Relaxed structures: Mg2Ga

In Mg2Ga, one Mg atom in 36 was replaced by Li, Ca or In. All runs used one cell of 54 atoms, in which the atoms and the lattice relaxed.

Mg2Ga (P63/mmc), relaxed in r2SCAN:
{"group": "P6_3/mmc", "cell": {"a": 3.148, "c": 14.187}, "sites": [["Ga", "2c", "1/3", "2/3", 0.25], ["Mg", "4f", "1/3", "2/3", 0.5914]]}

Mg2Ga (P63/mmc), relaxed in PBEsol:
{"group": "P6_3/mmc", "cell": {"a": 3.135, "c": 14.234}, "sites": [["Ga", "2d", "1/3", "2/3", 0.75], ["Mg", "4f", "1/3", "2/3", 0.0909]]}

Mg2Ga (P63/mmc), relaxed in r2SCAN+D3(BJ)-ATM:
{"group": "P6_3/mmc", "cell": {"a": 3.126, "c": 14.119}, "sites": [["Ga", "2c", "1/3", "2/3", 0.25], ["Mg", "4f", "1/3", "2/3", 0.5911]]}

Li substituting for Mg in Mg2Ga (P63/mmc), 1 in 36, relaxed in r2SCAN:
{"group": "P3m1", "cell": {"a": 9.429, "c": 14.169}, "sites": [["Ga", "1a", 0, 0, 0.2502], ["Ga", "1b", "1/3", "2/3", 0.2501], ["Ga", "1c", "2/3", "1/3", 0.2501], ["Ga", "3d", 0.1043, 0.2086, 0.7484], ["Ga", "3d", 0.1055, 0.5527, 0.7499], ["Ga", "3d", 0.4384, 0.2192, 0.7496], ["Ga", "6e", 0.3348, 0.0008, 0.2503], ["Li", "1a", 0, 0, 0.5905], ["Mg", "1a", 0, 0, 0.9127], ["Mg", "1b", "1/3", "2/3", 0.5937], ["Mg", "1b", "1/3", "2/3", 0.9061], ["Mg", "1c", "2/3", "1/3", 0.5931], ["Mg", "1c", "2/3", "1/3", 0.9063], ["Mg", "3d", 0.1108, 0.2215, 0.4089], ["Mg", "3d", 0.1112, 0.5556, 0.4093], ["Mg", "3d", 0.1113, 0.5557, 0.0909], ["Mg", "3d", 0.1115, 0.2231, 0.0924], ["Mg", "3d", 0.4447, 0.2223, 0.0909], ["Mg", "3d", 0.4447, 0.2224, 0.4093], ["Mg", "6e", 0.0007, 0.3313, 0.5913], ["Mg", "6e", 0.0009, 0.3328, 0.9081]]}

Li substituting for Mg in Mg2Ga (P63/mmc), 1 in 36, relaxed in PBEsol:
{"group": "P3m1", "cell": {"a": 9.388, "c": 14.219}, "sites": [["Ga", "1a", 0, 0, 0.2503], ["Ga", "1b", "1/3", "2/3", 0.2501], ["Ga", "1c", "2/3", "1/3", 0.2501], ["Ga", "3d", 0.1055, 0.2111, 0.7483], ["Ga", "3d", 0.1084, 0.5542, 0.7497], ["Ga", "3d", 0.4421, 0.2211, 0.7497], ["Ga", "6e", 0.0003, 0.3331, 0.2503], ["Li", "1a", 0, 0, 0.5914], ["Mg", "1a", 0, 0, 0.912], ["Mg", "1b", "1/3", "2/3", 0.592], ["Mg", "1b", "1/3", "2/3", 0.9077], ["Mg", "1c", "2/3", "1/3", 0.5913], ["Mg", "1c", "2/3", "1/3", 0.9082], ["Mg", "3d", 0.1105, 0.221, 0.4103], ["Mg", "3d", 0.111, 0.5555, 0.4095], ["Mg", "3d", 0.111, 0.5555, 0.0908], ["Mg", "3d", 0.1113, 0.2225, 0.0912], ["Mg", "3d", 0.4442, 0.2221, 0.0908], ["Mg", "3d", 0.4443, 0.2222, 0.4094], ["Mg", "6e", 0.0003, 0.3311, 0.5911], ["Mg", "6e", 0.0005, 0.3328, 0.9082]]}

Li substituting for Mg in Mg2Ga (P63/mmc), 1 in 36, relaxed in r2SCAN+D3(BJ)-ATM:
{"group": "P3m1", "cell": {"a": 9.363, "c": 14.105}, "sites": [["Ga", "1a", 0, 0, 0.2502], ["Ga", "1b", "1/3", "2/3", 0.2502], ["Ga", "1c", "2/3", "1/3", 0.2501], ["Ga", "3d", 0.1046, 0.2091, 0.7483], ["Ga", "3d", 0.1057, 0.5529, 0.7498], ["Ga", "3d", 0.4382, 0.2191, 0.7496], ["Ga", "6e", 0.3354, 0.0011, 0.2503], ["Li", "1a", 0, 0, 0.5903], ["Mg", "1a", 0, 0, 0.9127], ["Mg", "1b", "1/3", "2/3", 0.5933], ["Mg", "1b", "1/3", "2/3", 0.9065], ["Mg", "1c", "2/3", "1/3", 0.5929], ["Mg", "1c", "2/3", "1/3", 0.9066], ["Mg", "3d", 0.1107, 0.2214, 0.4091], ["Mg", "3d", 0.1113, 0.5556, 0.4096], ["Mg", "3d", 0.1114, 0.5557, 0.0907], ["Mg", "3d", 0.1115, 0.2231, 0.0923], ["Mg", "3d", 0.4447, 0.2223, 0.0906], ["Mg", "3d", 0.4448, 0.2224, 0.4096], ["Mg", "6e", 0.0006, 0.3312, 0.591], ["Mg", "6e", 0.0009, 0.3328, 0.9084]]}

Ca substituting for Mg in Mg2Ga (P63/mmc), 1 in 36, relaxed in r2SCAN:
{"group": "P3m1", "cell": {"a": 9.544, "c": 14.123}, "sites": [["Ca", "1a", 0, 0, 0.6343], ["Ga", "1a", 0, 0, 0.2492], ["Ga", "1b", "1/3", "2/3", 0.2484], ["Ga", "1c", "2/3", "1/3", 0.2496], ["Ga", "3d", 0.0098, 0.5049, 0.7519], ["Ga", "3d", 0.1659, 0.3319, 0.7498], ["Ga", "3d", 0.345, 0.1725, 0.749], ["Ga", "6e", 0.3302, 0.0041, 0.2497], ["Mg", "1a", 0, 0, 0.8853], ["Mg", "1b", "1/3", "2/3", 0.6278], ["Mg", "1b", "1/3", "2/3", 0.8715], ["Mg", "1c", "2/3", "1/3", 0.6278], ["Mg", "1c", "2/3", "1/3", 0.8692], ["Mg", "3d", 0.1096, 0.2193, 0.4072], ["Mg", "3d", 0.1097, 0.2193, 0.0925], ["Mg", "3d", 0.1127, 0.5564, 0.0948], ["Mg", "3d", 0.1131, 0.5566, 0.4028], ["Mg", "3d", 0.4481, 0.2241, 0.4075], ["Mg", "3d", 0.4485, 0.2242, 0.0924], ["Mg", "6e", 0.0001, 0.3335, 0.9186], ["Mg", "6e", 0.0014, 0.3394, 0.5806]]}

Ca substituting for Mg in Mg2Ga (P63/mmc), 1 in 36, relaxed in PBEsol:
{"group": "P3m1", "cell": {"a": 9.496, "c": 14.193}, "sites": [["Ca", "1a", 0, 0, 0.6343], ["Ga", "1a", 0, 0, 0.2493], ["Ga", "1b", "1/3", "2/3", 0.2485], ["Ga", "1c", "2/3", "1/3", 0.2496], ["Ga", "3d", 0.0075, 0.5038, 0.7519], ["Ga", "3d", 0.1659, 0.3317, 0.7499], ["Ga", "3d", 0.3426, 0.1713, 0.7491], ["Ga", "6e", 0.3304, 0.0016, 0.2498], ["Mg", "1a", 0, 0, 0.8808], ["Mg", "1b", "1/3", "2/3", 0.6307], ["Mg", "1b", "1/3", "2/3", 0.869], ["Mg", "1c", "2/3", "1/3", 0.6304], ["Mg", "1c", "2/3", "1/3", 0.8672], ["Mg", "3d", 0.1096, 0.2192, 0.4081], ["Mg", "3d", 0.1096, 0.2192, 0.0917], ["Mg", "3d", 0.1131, 0.5566, 0.0935], ["Mg", "3d", 0.1135, 0.5567, 0.4044], ["Mg", "3d", 0.4477, 0.2239, 0.4076], ["Mg", "3d", 0.4479, 0.2239, 0.0923], ["Mg", "6e", 0.0011, 0.339, 0.5804], ["Mg", "6e", 0.3337, 0.0001, 0.919]]}

Ca substituting for Mg in Mg2Ga (P63/mmc), 1 in 36, relaxed in r2SCAN+D3(BJ)-ATM:
{"group": "P3m1", "cell": {"a": 9.473, "c": 14.068}, "sites": [["Ca", "1a", 0, 0, 0.6337], ["Ga", "1a", 0, 0, 0.2491], ["Ga", "1b", "1/3", "2/3", 0.2484], ["Ga", "1c", "2/3", "1/3", 0.2496], ["Ga", "3d", 0.0099, 0.505, 0.7519], ["Ga", "3d", 0.1658, 0.3317, 0.7498], ["Ga", "3d", 0.3449, 0.1724, 0.749], ["Ga", "6e", 0.3316, 0.0034, 0.2497], ["Mg", "1a", 0, 0, 0.8847], ["Mg", "1b", "1/3", "2/3", 0.6272], ["Mg", "1b", "1/3", "2/3", 0.8719], ["Mg", "1c", "2/3", "1/3", 0.6274], ["Mg", "1c", "2/3", "1/3", 0.8697], ["Mg", "3d", 0.1096, 0.2192, 0.0921], ["Mg", "3d", 0.1096, 0.2193, 0.4075], ["Mg", "3d", 0.1134, 0.5567, 0.0936], ["Mg", "3d", 0.1138, 0.5569, 0.4041], ["Mg", "3d", 0.4482, 0.2241, 0.4081], ["Mg", "3d", 0.4485, 0.2243, 0.0919], ["Mg", "6e", 0, 0.3334, 0.9188], ["Mg", "6e", 0.0013, 0.3392, 0.5805]]}

In substituting for Mg in Mg2Ga (P63/mmc), 1 in 36, relaxed in r2SCAN:
{"group": "P3m1", "cell": {"a": 9.555, "c": 14.014}, "sites": [["Ga", "1a", 0, 0, 0.2497], ["Ga", "1b", "1/3", "2/3", 0.2514], ["Ga", "1c", "2/3", "1/3", 0.2495], ["Ga", "3d", 0.045, 0.5225, 0.7502], ["Ga", "3d", 0.0997, 0.1994, 0.7504], ["Ga", "3d", 0.4024, 0.2012, 0.7509], ["Ga", "6e", 0.3619, 0.0235, 0.2499], ["In", "1a", 0, 0, 0.5655], ["Mg", "1a", 0, 0, 0.9205], ["Mg", "1b", "1/3", "2/3", 0.6243], ["Mg", "1b", "1/3", "2/3", 0.8771], ["Mg", "1c", "2/3", "1/3", 0.6116], ["Mg", "1c", "2/3", "1/3", 0.8884], ["Mg", "3d", 0.114, 0.557, 0.4117], ["Mg", "3d", 0.1142, 0.2284, 0.1027], ["Mg", "3d", 0.1149, 0.5574, 0.0902], ["Mg", "3d", 0.1158, 0.2316, 0.3945], ["Mg", "3d", 0.4492, 0.2246, 0.085], ["Mg", "3d", 0.4495, 0.2247, 0.4149], ["Mg", "6e", 0.0033, 0.3297, 0.5886], ["Mg", "6e", 0.0039, 0.3317, 0.9131]]}

In substituting for Mg in Mg2Ga (P63/mmc), 1 in 36, relaxed in PBEsol:
{"group": "P3m1", "cell": {"a": 9.413, "c": 14.228}, "sites": [["Ga", "1a", 0, 0, 0.2498], ["Ga", "1b", "1/3", "2/3", 0.2509], ["Ga", "1c", "2/3", "1/3", 0.2498], ["Ga", "3d", 0.103, 0.5515, 0.7499], ["Ga", "3d", 0.1084, 0.2168, 0.7512], ["Ga", "3d", 0.4438, 0.2219, 0.7505], ["Ga", "6e", 0.3408, 0.0015, 0.2498], ["In", "1a", 0, 0, 0.5775], ["Mg", "1a", 0, 0, 0.9129], ["Mg", "1b", "1/3", "2/3", 0.595], ["Mg", "1b", "1/3", "2/3", 0.9053], ["Mg", "1c", "2/3", "1/3", 0.591], ["Mg", "1c", "2/3", "1/3", 0.9088], ["Mg", "3d", 0.1117, 0.2233, 0.0933], ["Mg", "3d", 0.1118, 0.5559, 0.4116], ["Mg", "3d", 0.1127, 0.2253, 0.4046], ["Mg", "3d", 0.1127, 0.5563, 0.0894], ["Mg", "3d", 0.4447, 0.2224, 0.0907], ["Mg", "3d", 0.4451, 0.2226, 0.4092], ["Mg", "6e", 0.3321, 0.0003, 0.591], ["Mg", "6e", 0.3329, 0.0002, 0.9104]]}

In substituting for Mg in Mg2Ga (P63/mmc), 1 in 36, relaxed in r2SCAN+D3(BJ)-ATM:
{"group": "P3m1", "cell": {"a": 9.489, "c": 13.952}, "sites": [["Ga", "1a", 0, 0, 0.2496], ["Ga", "1b", "1/3", "2/3", 0.2513], ["Ga", "1c", "2/3", "1/3", 0.2496], ["Ga", "3d", 0.0497, 0.5248, 0.7502], ["Ga", "3d", 0.1004, 0.2007, 0.7505], ["Ga", "3d", 0.4033, 0.2017, 0.751], ["Ga", "6e", 0.3602, 0.0222, 0.2499], ["In", "1a", 0, 0, 0.5661], ["Mg", "1a", 0, 0, 0.9203], ["Mg", "1b", "1/3", "2/3", 0.6215], ["Mg", "1b", "1/3", "2/3", 0.88], ["Mg", "1c", "2/3", "1/3", 0.6106], ["Mg", "1c", "2/3", "1/3", 0.8895], ["Mg", "3d", 0.114, 0.2279, 0.1019], ["Mg", "3d", 0.114, 0.557, 0.4115], ["Mg", "3d", 0.1149, 0.5574, 0.0902], ["Mg", "3d", 0.1155, 0.231, 0.3953], ["Mg", "3d", 0.449, 0.2245, 0.0853], ["Mg", "3d", 0.4493, 0.2247, 0.4147], ["Mg", "6e", 0.0031, 0.3302, 0.5883], ["Mg", "6e", 0.0037, 0.332, 0.9134]]}
